Relaxed structures: HfWN2

In HfWN2, every Hf atom was replaced by Ti or Zr. Each began in the structure of HfWN2, and the atoms and the lattice relaxed within its symmetry.

TiWN2 (P-6m2), relaxed in PBEsol (VASP):
{"group": "P-6m2", "cell": {"a": 2.867, "c": 5.421}, "sites": [["N", "2g", 0, 0, 0.2558], ["Ti", "1e", "2/3", "1/3", 0], ["W", "1d", "1/3", "2/3", 0.5]]}

ZrWN2 (P-6m2), relaxed in PBEsol (VASP):
{"group": "P-6m2", "cell": {"a": 2.952, "c": 5.729}, "sites": [["N", "2g", 0, 0, 0.2774], ["W", "1d", "1/3", "2/3", 0.5], ["Zr", "1e", "2/3", "1/3", 0]]}

TiWN2 (P-6m2), held on the lattice of HfWN2, relaxed in PBEsol (VASP):
{"group": "P-6m2", "cell": {"a": 2.941, "c": 5.67}, "sites": [["N", "2g", 0, 0, 0.2647], ["Ti", "1e", "2/3", "1/3", 0], ["W", "1d", "1/3", "2/3", 0.5]]}
